Relaxed structures: C6H8O4

In C6H8O4, every H atom was replaced by F or Cl. Each began in the structure of C6H8O4, and the atoms and the lattice relaxed within its symmetry.

C6H8O4 (P-1), relaxed in r2SCAN+D3(BJ) (our DFT code):
{"group": "P-1", "cell": {"a": 3.736, "b": 5.526, "c": 8.257, "alpha": 101.42, "beta": 101.44, "gamma": 102.93}, "sites": [["C", "2i", 0.0988, 0.123, 0.0208], ["C", "2i", 0.099, 0.3006, 0.1797], ["C", "2i", 0.3232, 0.7284, 0.3445], ["H", "2i", 0.0408, 0.7331, 0.3568], ["H", "2i", 0.2643, 0.1996, 0.9395], ["H", "2i", 0.4732, 0.681, 0.4557], ["H", "2i", 0.4796, 0.9094, 0.329], ["O", "2i", 0.06, 0.758, 0.7133], ["O", "2i", 0.2993, 0.5396, 0.1915]]}

C6H8O4 (P-1), relaxed in rVV10 (our DFT code):
{"group": "P-1", "cell": {"a": 3.759, "b": 5.556, "c": 8.233, "alpha": 100.13, "beta": 101.14, "gamma": 104.28}, "sites": [["C", "2i", 0.0939, 0.2949, 0.1806], ["C", "2i", 0.1001, 0.124, 0.0219], ["C", "2i", 0.311, 0.7237, 0.3466], ["H", "2i", 0.0243, 0.727, 0.3529], ["H", "2i", 0.2729, 0.2073, 0.9423], ["H", "2i", 0.4461, 0.6713, 0.46], ["H", "2i", 0.4791, 0.9067, 0.3335], ["O", "2i", 0.0713, 0.7703, 0.7125], ["O", "2i", 0.2969, 0.539, 0.1932]]}

C6H8O4 (P-1), relaxed in r2SCAN+rVV10 (our DFT code):
{"group": "P-1", "cell": {"a": 3.705, "b": 5.501, "c": 8.208, "alpha": 101.26, "beta": 101.78, "gamma": 102.53}, "sites": [["C", "2i", 0.0991, 0.302, 0.1797], ["C", "2i", 0.0993, 0.1231, 0.0205], ["C", "2i", 0.3251, 0.7305, 0.345], ["H", "2i", 0.0405, 0.7359, 0.3576], ["H", "2i", 0.2662, 0.199, 0.9387], ["H", "2i", 0.4784, 0.6823, 0.457], ["H", "2i", 0.4815, 0.9118, 0.329], ["O", "2i", 0.0609, 0.7557, 0.7125], ["O", "2i", 0.3002, 0.541, 0.191]]}

C6H8O4 (P-1), relaxed in HSE06+D3 (VASP):
{"group": "P-1", "cell": {"a": 3.819, "b": 5.559, "c": 8.353, "alpha": 101.03, "beta": 100.45, "gamma": 104.55}, "sites": [["C", "2i", 0.0989, 0.123, 0.0214], ["C", "2i", 0.102, 0.295, 0.1803], ["C", "2i", 0.3269, 0.7206, 0.3442], ["H", "2i", 0.0508, 0.7242, 0.3582], ["H", "2i", 0.2633, 0.2052, 0.9416], ["H", "2i", 0.4716, 0.6739, 0.4534], ["H", "2i", 0.4851, 0.9031, 0.3291], ["O", "2i", 0.0553, 0.7701, 0.7141], ["O", "2i", 0.3009, 0.5351, 0.1936]]}

C6F8O4 (P-1), relaxed in r2SCAN+D3(BJ) (our DFT code):
{"group": "P-1", "cell": {"a": 4.408, "b": 5.296, "c": 9.815, "alpha": 105.65, "beta": 99.03, "gamma": 96.71}, "sites": [["C", "2i", 0.0218, 0.7103, 0.8341], ["C", "2i", 0.0652, 0.1278, 0.0341], ["C", "2i", 0.1314, 0.7123, 0.3388], ["F", "2i", 0.1588, 0.2528, 0.6531], ["F", "2i", 0.2481, 0.6235, 0.4462], ["F", "2i", 0.2848, 0.2468, 0.9839], ["F", "2i", 0.2988, 0.9431, 0.3488], ["O", "2i", 0.151, 0.5401, 0.2068], ["O", "2i", 0.2125, 0.7861, 0.7736]]}

C6F8O4 (P-1), relaxed in rVV10 (our DFT code):
{"group": "P-1", "cell": {"a": 4.427, "b": 5.189, "c": 9.838, "alpha": 104.92, "beta": 98.34, "gamma": 96.24}, "sites": [["C", "2i", 0.0274, 0.7077, 0.8342], ["C", "2i", 0.0642, 0.1295, 0.0345], ["C", "2i", 0.1313, 0.7202, 0.3413], ["F", "2i", 0.1608, 0.2407, 0.6469], ["F", "2i", 0.2502, 0.6236, 0.4485], ["F", "2i", 0.2893, 0.252, 0.9841], ["F", "2i", 0.2988, 0.9584, 0.3505], ["O", "2i", 0.1512, 0.5476, 0.2082], ["O", "2i", 0.2245, 0.784, 0.7749]]}

C6Cl8O4 (P-1), relaxed in rVV10 (our DFT code):
{"group": "P-1", "cell": {"a": 5.664, "b": 5.87, "c": 10.424, "alpha": 75.35, "beta": 81.84, "gamma": 79.88}, "sites": [["C", "2i", 0.0085, 0.1253, 0.1566], ["C", "2i", 0.0655, 0.9186, 0.9671], ["C", "2i", 0.1344, 0.6132, 0.692], ["Cl", "2i", 0.1537, 0.4218, 0.3448], ["Cl", "2i", 0.261, 0.8385, 0.5633], ["Cl", "2i", 0.3343, 0.3363, 0.7039], ["Cl", "2i", 0.335, 0.7571, 0.0177], ["O", "2i", 0.1272, 0.6642, 0.8175], ["O", "2i", 0.1578, 0.0014, 0.2253]]}

C6Cl8O4 (P-1), relaxed in r2SCAN+rVV10 (our DFT code):
{"group": "P-1", "cell": {"a": 5.664, "b": 5.929, "c": 10.358, "alpha": 75.99, "beta": 81.69, "gamma": 79.49}, "sites": [["C", "2i", 0.0058, 0.1218, 0.1583], ["C", "2i", 0.0658, 0.9198, 0.9667], ["C", "2i", 0.1294, 0.616, 0.6927], ["Cl", "2i", 0.1576, 0.4134, 0.3434], ["Cl", "2i", 0.2577, 0.8311, 0.5646], ["Cl", "2i", 0.3243, 0.3418, 0.7049], ["Cl", "2i", 0.3328, 0.7603, 0.0165], ["O", "2i", 0.1226, 0.669, 0.8172], ["O", "2i", 0.1481, 0.9953, 0.2283]]}
